Relaxed structures: GaAlSb2

In GaAlSb2, one Al atom in 7 was replaced by Zn or Sn. All runs used one cell of 28 atoms, in which the atoms and the lattice relaxed.

Zn substituting for Al in GaAlSb2 (R3m), 1 in 7, relaxed in PBE (VASP):
{"group": "R3", "cell": {"a": 11.609, "c": 21.545}, "sites": [["Al", "9b", 0.0465, 0.2393, 0.739], ["Al", "9b", 0.1441, 0.7167, 0.0718], ["Ga", "3a", 0, 0, 0.5715], ["Ga", "9b", 0.0482, 0.2393, 0.2367], ["Ga", "9b", 0.1445, 0.7129, 0.5709], ["Sb", "3a", 0, 0, 0.4468], ["Sb", "3a", 0, 0, 0.9486], ["Sb", "9b", 0.0469, 0.2347, 0.1127], ["Sb", "9b", 0.0489, 0.2391, 0.6135], ["Sb", "9b", 0.1414, 0.7131, 0.4463], ["Sb", "9b", 0.1433, 0.7146, 0.9463], ["Zn", "3a", 0, 0, 0.0717]]}

Sn substituting for Al in GaAlSb2 (R3m), 1 in 7, relaxed in PBE (VASP):
{"group": "R3", "cell": {"a": 11.715, "c": 21.843}, "sites": [["Al", "9b", 0.0469, 0.2349, 0.7373], ["Al", "9b", 0.1423, 0.7105, 0.0701], ["Ga", "3a", 0, 0, 0.5716], ["Ga", "9b", 0.0483, 0.2388, 0.2402], ["Ga", "9b", 0.14, 0.7156, 0.5706], ["Sb", "3a", 0, 0, 0.4469], ["Sb", "3a", 0, 0, 0.9396], ["Sb", "9b", 0.0477, 0.2373, 0.6138], ["Sb", "9b", 0.0507, 0.2507, 0.1157], ["Sb", "9b", 0.1424, 0.714, 0.4463], ["Sb", "9b", 0.1432, 0.7149, 0.9465], ["Sn", "3a", 0, 0, 0.0703]]}
